Relaxed structures: NaCu4Sb2

In NaCu4Sb2, every Cu atom was replaced by Ag, Pt or Au. Each began in the structure of NaCu4Sb2, and the atoms and the lattice relaxed within its symmetry.

NaCu4Sb2 (R-3m), relaxed in r2SCAN:
{"group": "R-3m", "cell": {"a": 4.24, "c": 25.435}, "sites": [["Cu", "6c", 0, 0, 0.143], ["Cu", "6c", 0, 0, 0.4505], ["Na", "3a", 0, 0, 0], ["Sb", "6c", 0, 0, 0.248]]}

NaAg4Sb2 (R-3m), unstable to distortion according to a learned potential, relaxed in r2SCAN:
{"group": "R-3m", "cell": {"a": 4.675, "c": 25.38}, "sites": [["Ag", "6c", 0, 0, 0.1421], ["Ag", "6c", 0, 0, 0.438], ["Na", "3a", 0, 0, 0], ["Sb", "6c", 0, 0, 0.2553]]}

NaPt4Sb2 (R-3m), unstable to distortion according to a learned potential, relaxed in PBE:
{"group": "R-3m", "cell": {"a": 4.513, "c": 24.316}, "sites": [["Na", "3a", 0, 0, 0], ["Pt", "6c", 0, 0, 0.1444], ["Pt", "6c", 0, 0, 0.4338], ["Sb", "6c", 0, 0, 0.2545]]}

NaAu4Sb2 (R-3m), unstable to distortion according to a learned potential, relaxed in PBE:
{"group": "R-3m", "cell": {"a": 4.693, "c": 25.79}, "sites": [["Au", "6c", 0, 0, 0.1447], ["Au", "6c", 0, 0, 0.4268], ["Na", "3a", 0, 0, 0], ["Sb", "6c", 0, 0, 0.2544]]}

NaPt4Sb2 (R-3m), held on the lattice of NaCu4Sb2, relaxed in r2SCAN:
{"group": "R-3m", "cell": {"a": 4.239, "c": 25.437}, "sites": [["Na", "3a", 0, 0, 0], ["Pt", "6c", 0, 0, 0.1476], ["Pt", "6c", 0, 0, 0.4333], ["Sb", "6c", 0, 0, 0.2595]]}

NaPt4Sb2 (R-3m), held on the lattice of NaCu4Sb2, relaxed in PBE:
{"group": "R-3m", "cell": {"a": 4.289, "c": 25.683}, "sites": [["Na", "3a", 0, 0, 0], ["Pt", "6c", 0, 0, 0.1479], ["Pt", "6c", 0, 0, 0.434], ["Sb", "6c", 0, 0, 0.259]]}
